Ti2ReSe2Te4 (P3m1)

This crystal was derived from W2MoSe2Te4 (P3m1) by replacing W by Ti, then replacing Mo by Re.

How was it computed?
r2SCAN+rVV10: meta-GGA DFT (our DFT code), gave the structure
rVV10: plane-wave DFT (our DFT code), relaxed for itself

Computing times, on virtual CPUs of a shared AMD EPYC server
Method | k-points | One run
r2SCAN+rVV10 (our DFT code) | 10×10×2 | 84 s on 2 CPUs
r2SCAN+rVV10 (VASP) | 10×10×2 | not given
rVV10 (our DFT code) | 10×10×2 | 98 s on 1 CPU
r2SCAN+rVV10 (our DFT code, second run) | 10×10×2 | 78 s on 2 CPUs
HSE12s (VASP) | 6×6×1 | not given
One run is the wall time to compute the 9-atom cell from scratch, at fixed geometry with those k-points, plus any analysis of its bands, orbitals and charges, which differs between methods.

A machine-learned potential finds that this structure, once disturbed, distorts and gains at least 30 meV per atom. r2SCAN+rVV10 tends to overstate a metal's moments. The density of states is a broadened average over interpolated bands, and can be 20% or more from the value at the Fermi level itself. Bulk Ti2ReSe2Te4 was computed with parallel spins. At its relaxed geometry under rVV10, one antiparallel start ends within 15 meV per magnetic atom, so the true order is left open. That test may not hold for r2SCAN+rVV10, which finds much larger moments.

Where are the atoms?
The crystal is trigonal (P3m1). Its primitive cell in extended XYZ format, in Å:
9
Lattice="3.6155 0 0 -1.8078 3.1311 0 0 0 20.4619" pbc="T T T"
Se 0 2.087 5.641
Se 0 2.087 8.772
Re 0 2.087 13.61
Te 0 0 11.906
Te 0 0 15.309
Te 0 2.087 1.812
Te 0 2.087 18.681
Ti 0 0 0.026
Ti 0 0 7.186

What does the calculation predict?
Property | Method and value
Formation energy (eV/atom) | r2SCAN+rVV10 gives −0.567, rVV10 gives −0.406
Spin moment per atom (μB) | r2SCAN+rVV10 gives 0.09, rVV10 gives 0.07
Volume per atom (Å³) | r2SCAN+rVV10 gives 25.74, rVV10 gives 26.25
Density of states at E_F (states/eV per atom) | r2SCAN+rVV10 gives 0.48, rVV10 gives 0.67

It has no band gap in r2SCAN+rVV10, and the states at the Fermi level are mainly Ti d and Re d. r2SCAN-L in the program VASP has no result, as it failed a test of convergence. The hybrid HSE06 in the program VASP has no result, as it failed a test of convergence.